Orthorhombic CdMg2ZnS2Se2 from first principles

This crystal was built from CdZn3S2Se2 (Cmm2; itself made from CdZn3S4 by substitution) by replacing 66.7% of the Zn by Mg in an ordered pattern.

Method
VASP relaxed the cell in PBEsol, with PBE PAW potentials (Mg, S, Zn, Se, Cd), a 450 eV cutoff, Gaussian smearing of 0.02 eV.

Computing times, on virtual CPUs of a shared server
Method | k-points | One run
PBEsol (VASP) | 4×4×4 | 70 s on 1 CPU
One run is the wall time to compute the 8-atom cell from scratch, at fixed geometry with those k-points, plus any analysis of its bands, orbitals and charges, which differs between methods.

The formation energy's elemental references include the S8 molecule.

Structure
Orthorhombic, Cmm2 (No. 35), with a = 8.143 Å, b = 8.192 Å, c = 5.723 Å
S 4d (0.263, 0, 0.249)
Mg 4c (1/4, 1/4, 0.485)
Zn 2b (0, 1/2, 0.016)
Se 4e (0, 0.263, 0.753)
Cd 2a (0, 0, 0.008)

Mg has 2 S at 2.46 and 2 Se at 2.55 Å; Zn has 2 S at 2.35 and 2 Se at 2.45 Å; Cd has 2 S at 2.54 and 2 Se at 2.60 Å.

Properties
Band gap (eV): PBEsol gives 1.82
Formation energy (eV/atom): PBEsol gives −0.972
Volume per atom (Å³): PBEsol gives 23.86
Mean static permittivity: PBEsol gives 8.4
Bulk modulus (GPa): PBEsol gives 58
Harmonic-mean electron mass (m_e): PBEsol gives 0.169
Harmonic-mean hole mass (m_e): PBEsol gives 0.41
Mean electronic permittivity: PBEsol gives 5.51
Shear modulus (GPa): PBEsol gives 19
Debye temperature from elasticity (K): PBEsol gives 256

In PBEsol the gap is direct; the valence edge is mainly Se p and S p.

Stability
At 0 K, PBEsol finds no imaginary vibration at the zone centre. Its PBEsol energy of mixing from CdZn3S2Se2 and CdMg3S2Se2 in the Cmm2 structure is +5 meV/atom.